Relaxed structures from a DFT study of Ir on W's site in WSe2 (P63/mmc)

They can include metastable forms and reference structures, such as a clean host or a free molecule. Learned potentials proposed many of the starting structures, and made any amorphous part.

A periodic cell (IrSe36W17, atomic moments summing to 0.9 μB), relaxed in r2SCAN+rVV10:
54
Lattice="9.9001 0 0 4.95 8.5737 0 0 0 13.1509" pbc="T T T"
Se 1.768 0.879 1.572
Se 4.975 0.933 1.605
Se 3.261 3.813 1.642
Se 6.533 3.853 1.595
Se 4.942 6.702 1.64
Se 8.28 6.658 1.591
Se 11.532 6.682 1.554
Se 8.3 1.026 1.742
Se 9.863 3.737 1.734
Ir 10.15 1.764 3.288
W 3.327 1.866 3.288
W 6.499 1.999 3.288
W 4.924 4.775 3.288
W 8.113 4.807 3.288
W 11.545 4.862 3.288
W 6.668 7.597 3.288
W 9.926 7.59 3.287
W 13.125 7.563 3.287
Se 8.301 1.026 4.833
Se 9.865 3.736 4.838
Se 3.261 3.813 4.933
Se 4.941 6.702 4.936
Se 1.768 0.879 5.003
Se 4.973 0.932 4.97
Se 6.534 3.854 4.982
Se 8.28 6.658 4.984
Se 11.534 6.683 5.02
Se 3.297 1.908 8.202
Se 6.597 1.908 8.2
Se 9.896 1.905 8.198
Se 4.941 4.766 8.2
Se 8.245 4.761 8.2
Se 11.542 4.763 8.198
Se 6.594 7.619 8.203
Se 9.896 7.624 8.203
Se 13.194 7.625 8.198
W 1.649 0.959 9.862
W 4.952 0.96 9.863
W 8.251 0.96 9.862
W 3.296 3.819 9.862
W 6.597 3.818 9.863
W 9.899 3.814 9.862
W 4.946 6.675 9.862
W 8.25 6.672 9.862
W 11.55 6.674 9.862
Se 3.296 1.907 11.524
Se 6.598 1.907 11.526
Se 9.897 1.905 11.526
Se 4.941 4.766 11.525
Se 8.246 4.761 11.525
Se 11.542 4.763 11.526
Se 6.594 7.62 11.522
Se 9.896 7.622 11.522
Se 13.194 7.625 11.526
